Relaxed structures: Sc6Sb3AsSe2

Films of Sc6Sb3AsSe2 with (010) faces were cut to different thicknesses. Each has the bulk's composition, and bare surfaces. Indices refer to the conventional cell of the ordered crystal (C2/m). On the hexagonal axes of the simpler crystal in which As and Se aren't told apart, (010) is of the type {11-20}. The in-plane lattice was held at the bulk's, and all atoms relaxed.

Sc6Sb3AsSe2 (C2/m), relaxed in r2SCAN+D3(BJ):
{"group": "C2/m", "cell": {"a": 6.887, "b": 11.921, "c": 6.942, "beta": 109.3}, "sites": [["As", "2d", 0, 0.5, 0.5], ["Sb", "2a", 0, 0, 0], ["Sb", "4g", 0, 0.3307, 0], ["Sc", "4i", 0.2471, 0.5, 0.2635], ["Sc", "8j", 0.2409, 0.3369, 0.7339], ["Se", "4h", 0, 0.166, 0.5]]}

The (010) surface of Sc6Sb3AsSe2 (C2/m), 5.9 Å film, relaxed in r2SCAN:
12
Lattice="6.9868 -0.0089 0 -2.2843 6.5472 0 0 0 17.0011" pbc="T T F"
Sb 0 0 6.225
Se 2.351 3.269 6.57
Sc 4.565 1.568 6.705
Sc 0.137 4.971 6.705
As 3.493 -0.004 8.501
Sc 1.236 1.596 8.501
Sb -1.142 3.274 8.501
Sc 3.467 4.943 8.501
Sc 4.565 1.568 10.296
Sc 0.137 4.971 10.296
Se 2.351 3.269 10.431
Sb 0 0 10.776

The (010) surface of Sc6Sb3AsSe2 (C2/m), 5.9 Å film, relaxed in PBEsol:
12
Lattice="6.9115 0.0001 0 -2.2513 6.4537 0 0 0 17.0011" pbc="T T F"
Sb 0 0 6.238
Se 2.33 3.227 6.567
Sc 4.506 1.561 6.712
Sc 0.155 4.893 6.712
As 3.456 0 8.501
Sc 1.237 1.582 8.501
Sb -1.126 3.227 8.501
Sc 3.423 4.872 8.501
Sc 4.506 1.561 10.289
Sc 0.155 4.893 10.289
Se 2.33 3.227 10.434
Sb 0 0 10.763

The (010) surface of Sc6Sb3AsSe2 (C2/m), 5.9 Å film, relaxed in r2SCAN+D3(BJ):
12
Lattice="6.9403 -0.0091 0 -2.2693 6.5033 0 0 0 17.0011" pbc="T T F"
Sb 0 0 6.215
Se 2.336 3.247 6.565
Sc 4.53 1.56 6.699
Sc 0.141 4.934 6.699
As 3.47 -0.005 8.501
Sc 1.226 1.58 8.501
Sb -1.135 3.252 8.501
Sc 3.445 4.914 8.501
Sc 4.53 1.56 10.302
Sc 0.141 4.934 10.302
Se 2.336 3.247 10.436
Sb 0 0 10.786

The (010) surface of Sc6Sb3AsSe2 (C2/m), 11.8 Å film, relaxed in r2SCAN:
24
Lattice="6.9868 -0.0089 0 -2.2843 6.5472 0 0 0 22.9161" pbc="T T F"
Sb 0 0 6.156
Se 2.351 3.269 6.491
Sc 4.58 1.568 6.744
Sc 0.122 4.97 6.744
Sc 1.246 1.594 8.343
Sc 3.456 4.944 8.343
As 3.493 -0.004 8.528
Sb -1.142 3.274 8.517
Sb 0 0 10.449
Se 2.351 3.269 10.404
Sc 4.569 1.556 10.502
Sc 0.133 4.983 10.502
Sc 1.275 1.709 12.414
Sc 3.427 4.829 12.414
Se 3.493 -0.004 12.513
Sb -1.142 3.274 12.467
Sb 0 0 14.4
As 2.351 3.269 14.389
Sc 4.598 1.671 14.573
Sc 0.104 4.868 14.573
Sc 1.264 1.696 16.172
Sc 3.438 4.842 16.172
Se 3.493 -0.004 16.425
Sb -1.142 3.274 16.76

The (010) surface of Sc6Sb3AsSe2 (C2/m), 11.8 Å film, relaxed in PBEsol:
24
Lattice="6.9115 0.0001 0 -2.2513 6.4537 0 0 0 22.9161" pbc="T T F"
Sb 0 0 6.227
Se 2.33 3.227 6.533
Sc 4.529 1.566 6.796
Sc 0.131 4.888 6.796
Sc 1.249 1.585 8.403
Sc 3.411 4.869 8.403
As 3.456 0 8.565
Sb -1.126 3.227 8.579
Se 2.33 3.227 10.398
Sb 0 0 10.465
Sc 4.501 1.535 10.526
Sc 0.159 4.919 10.526
Sc 1.285 1.692 12.391
Sc 3.376 4.762 12.391
Se 3.456 0 12.518
Sb -1.126 3.227 12.451
Sb 0 0 14.337
As 2.33 3.227 14.351
Sc 4.537 1.642 14.513
Sc 0.123 4.812 14.513
Sc 1.257 1.661 16.12
Sc 3.403 4.793 16.12
Se 3.456 0 16.383
Sb -1.126 3.227 16.689

The (010) surface of Sc6Sb3AsSe2 (C2/m), 11.8 Å film, relaxed in r2SCAN+D3(BJ):
24
Lattice="6.9403 -0.0091 0 -2.2693 6.5033 0 0 0 22.9161" pbc="T T F"
Sb 0 0 6.166
Se 2.336 3.247 6.498
Sc 4.546 1.562 6.751
Sc 0.125 4.932 6.751
Sc 1.239 1.584 8.36
Sc 3.432 4.911 8.36
As 3.47 -0.005 8.539
Sb -1.135 3.252 8.533
Se 2.336 3.247 10.403
Sb 0 0 10.455
Sc 4.535 1.546 10.507
Sc 0.136 4.949 10.507
Sc 1.271 1.697 12.409
Sc 3.4 4.797 12.409
Se 3.47 -0.005 12.513
Sb -1.135 3.252 12.461
Sb 0 0 14.383
As 2.336 3.247 14.377
Sc 4.567 1.659 14.556
Sc 0.104 4.835 14.556
Sc 1.259 1.68 16.165
Sc 3.412 4.814 16.165
Se 3.47 -0.005 16.418
Sb -1.135 3.252 16.751

The (010) surface of Sc6Sb3AsSe2 (C2/m), 17.7 Å film, relaxed in r2SCAN:
36
Lattice="6.9868 -0.0089 0 -2.2843 6.5472 0 0 0 28.8311" pbc="T T F"
Sb 0 0 6.111
Se 2.351 3.269 6.454
Sc 4.572 1.567 6.693
Sc 0.13 4.972 6.693
Sc 1.242 1.589 8.293
Sc 3.461 4.949 8.293
As 3.493 -0.004 8.478
Sb -1.142 3.274 8.46
Sb 0 0 10.421
Sc 4.566 1.556 10.427
Se 2.351 3.269 10.396
Sc 0.137 4.982 10.427
Se 3.493 -0.004 12.445
Sc 1.256 1.692 12.432
Sb -1.142 3.274 12.397
Sc 3.447 4.846 12.432
Sb 0 0 14.416
Sc 4.564 1.647 14.416
As 2.351 3.269 14.416
Sc 0.138 4.892 14.416
Se 3.493 -0.004 16.386
Sc 1.256 1.692 16.399
Sb -1.142 3.274 16.434
Sc 3.447 4.846 16.399
Sb 0 0 18.41
Sc 4.566 1.556 18.404
Se 2.351 3.269 18.435
Sc 0.137 4.982 18.404
As 3.493 -0.004 20.353
Sb -1.142 3.274 20.372
Sc 1.242 1.589 20.538
Sc 3.461 4.949 20.538
Sc 4.572 1.567 22.139
Sc 0.13 4.972 22.139
Se 2.351 3.269 22.377
Sb 0 0 22.721

The (010) surface of Sc6Sb3AsSe2 (C2/m), 17.7 Å film, relaxed in PBEsol:
36
Lattice="6.9115 0.0001 0 -2.2513 6.4537 0 0 0 28.8311" pbc="T T F"
Sb 0 0 6.228
Se 2.33 3.227 6.539
Sc 4.522 1.566 6.787
Sc 0.138 4.888 6.787
Sc 1.245 1.581 8.398
Sc 3.415 4.873 8.398
As 3.456 0 8.557
Sb -1.126 3.227 8.565
Se 2.33 3.227 10.437
Sb 0 0 10.48
Sc 4.501 1.537 10.498
Sc 0.159 4.917 10.498
Sb -1.126 3.227 12.432
Se 3.456 0 12.477
Sc 1.264 1.672 12.454
Sc 3.396 4.782 12.454
Sb 0 0 14.416
Sc 4.504 1.612 14.416
As 2.33 3.227 14.416
Sc 0.156 4.842 14.416
Se 3.456 0 16.354
Sc 1.264 1.672 16.377
Sb -1.126 3.227 16.399
Sc 3.396 4.782 16.377
Sc 4.501 1.537 18.333
Sc 0.159 4.917 18.333
Sb 0 0 18.352
Se 2.33 3.227 18.394
As 3.456 0 20.274
Sb -1.126 3.227 20.266
Sc 1.245 1.581 20.433
Sc 3.415 4.873 20.433
Sc 4.522 1.566 22.044
Sc 0.138 4.888 22.044
Se 2.33 3.227 22.292
Sb 0 0 22.603

The (010) surface of Sc6Sb3AsSe2 (C2/m), 17.7 Å film, relaxed in r2SCAN+D3(BJ):
36
Lattice="6.9403 -0.0091 0 -2.2693 6.5033 0 0 0 28.8311" pbc="T T F"
Sb 0 0 6.142
Se 2.336 3.247 6.481
Sc 4.539 1.56 6.719
Sc 0.132 4.934 6.719
Sc 1.235 1.579 8.331
Sc 3.436 4.915 8.331
As 3.47 -0.005 8.509
Sb -1.135 3.252 8.495
Sb 0 0 10.446
Se 2.336 3.247 10.414
Sc 4.532 1.547 10.453
Sc 0.139 4.947 10.453
Sc 1.252 1.681 12.444
Sb -1.135 3.252 12.41
Sc 3.419 4.813 12.444
Se 3.47 -0.005 12.457
Sb 0 0 14.416
Sc 4.532 1.632 14.416
As 2.336 3.247 14.416
Sc 0.139 4.863 14.416
Se 3.47 -0.005 16.374
Sc 1.252 1.681 16.387
Sb -1.135 3.252 16.421
Sc 3.419 4.813 16.387
Sb 0 0 18.385
Sc 4.532 1.547 18.378
Se 2.336 3.247 18.417
Sc 0.139 4.947 18.378
As 3.47 -0.005 20.322
Sb -1.135 3.252 20.336
Sc 1.235 1.579 20.501
Sc 3.436 4.915 20.501
Sc 4.539 1.56 22.112
Sc 0.132 4.934 22.112
Se 2.336 3.247 22.351
Sb 0 0 22.689
